Tetragonal Ti5Rh4Pt from first principles

The starting structure is a calculated one from the Alexandria database (agm003638361).

Our DFT code relaxed the cell in r2SCAN, with our DFT code's soft PAW datasets, plane waves to 500 eV, Gaussian smearing of 0.1 eV. That geometry also served for the hybrid HSE06 (our DFT code). A copy was also relaxed with PBEsol (our DFT code) and the machine-learned potential PET-OMat-S.

Computing times, on virtual CPUs of a shared AMD EPYC server
Method | k-points | One run
r2SCAN (our DFT code) | 11×11×2 | 49 s on 1 CPU
r2SCAN (VASP) | 11×11×2 | not given
PBEsol (our DFT code) | 11×11×2 | 34 s on 1 CPU
r2SCAN+SOC (our DFT code) | 11×11×2 | 52 s on 2 CPUs
HSE06 (our DFT code) | 10×10×2 | 90 s on 6 CPUs
HSEsol (our DFT code) | 10×10×2 | 48 s on 6 CPUs
PET-OMat-S | n/a | under 1 s on 1 CPU
One run is the wall time to compute the 10-atom cell from scratch, at fixed geometry with those k-points, plus any analysis of its bands, orbitals and charges, which differs between methods.

HSE06 tends to make a metal's bands too wide and its moments too large, so a GGA is often nearer to measurement. The density of states is a broadened average over interpolated bands, and can be 20% or more from the value at the Fermi level itself.

data_Ti5Rh4Pt
_symmetry_space_group_name_H-M 'P4/mmm'
_symmetry_Int_Tables_number 123
_cell_length_a 2.927
_cell_length_b 2.927
_cell_length_c 17.362
_cell_angle_alpha 90
_cell_angle_beta 90
_cell_angle_gamma 90
loop_
_atom_site_label
_atom_site_fract_x
_atom_site_fract_y
_atom_site_fract_z
Ti1 0 0 0
Ti2 0 0 0.1966
Ti3 0 0 0.3927
Rh1 0.5 0.5 0.1024
Rh2 0.5 0.5 0.2912
Pt1 0.5 0.5 0.5

At 0 K, PBEsol finds no imaginary vibration at the zone centre, though PET-OMat-S finds it unstable, with imaginary vibration in a supercell of 40 atoms (down to 51i cm⁻¹).

Property | r2SCAN | HSE06 | PBEsol | PET-OMat-S
Formation energy (eV/atom) | −0.822 | n/a | −0.773 | −0.765
Volume per atom (Å³) | 14.87 | n/a | 14.57 | 15.12
Bulk modulus (GPa) | n/a | n/a | 208 | 184
Density of states at E_F (states/eV per atom) | 1.07 | 0.69 | 1.15 | n/a
Shear modulus (GPa) | n/a | n/a | 54 | 52
Debye temperature from elasticity (K) | n/a | n/a | 326 | 322
Highest phonon at Γ (cm⁻¹) | n/a | n/a | 289 | 275

It has no band gap in r2SCAN, and the states at the Fermi level are mainly Ti d. It has none in HSE06 or HSEsol either.